Computed properties of Ca2PdNiZn (Imm2)

The starting structure is a calculated one from the Open Quantum Materials Database.

The geometry is from r2SCAN (500 eV cutoff) under symmetry constraints. Values from the hybrid HSE06, PBEsol and the machine-learned potential PET-OMat-S follow a separate relaxation.

Computing times, on virtual CPUs of a shared AMD EPYC server
Method | k-points | One run
r2SCAN | 11×11×11 | 2.5 min on 1 CPU
PBEsol | 11×11×11 | 79 s on 1 CPU
r2SCAN+rVV10 | 11×11×11 | 81 s on 1 CPU
HSE06 | 9×9×9 | 64 s on 8 CPUs
HSE12s | 9×9×9 | 73 s on 8 CPUs
PET-OMat-S | n/a | under 1 s on 1 CPU
One run is the wall time to compute the 5-atom cell from scratch, at fixed geometry with those k-points, plus any analysis of its bands, orbitals and charges, which differs between methods.

The properties listed below are for a state with no moment on Ni. HSE06 tends to make a metal's bands too wide and its moments too large, so a GGA is often nearer to measurement. The density of states is a broadened average over interpolated bands, and can be 20% or more from the value at the Fermi level itself.

The crystal is orthorhombic (Imm2). Its primitive cell in fractional coordinates:
a, b, c = 5.57, 5.57, 5.57 Å; α, β, γ = 135.89°, 76.61°, 120.9°
Ca 0.6969 0.9987 0.6982
Ca 0.3005 0.9987 0.3018
Ni 0.7521 0.7521 0
Zn 0.9824 0.4824 0.5
Pd 0.2642 0.2642 0

Property | r2SCAN | HSE06 | PBEsol | PET-OMat-S
Formation energy (eV/atom) | −0.448 | −0.477 | −0.439 | −0.467
Volume per atom (Å³) | 20.09 | 20.62 | 19.58 | 20.55
Bulk modulus (GPa) | n/a | 60 | 69 | 59
Density of states at E_F (states/eV per atom) | 0.45 | 0.34 | 0.47 | n/a
Shear modulus (GPa) | n/a | 29 | 30 | 25
Debye temperature from elasticity (K) | n/a | 291 | 297 | 274
Highest phonon at Γ (cm⁻¹) | 214 | 203 | 220 | 206

It has no band gap in r2SCAN. It has none in HSE06 or HSE12s either.

At 0 K, r2SCAN finds no imaginary vibration at the zone centre.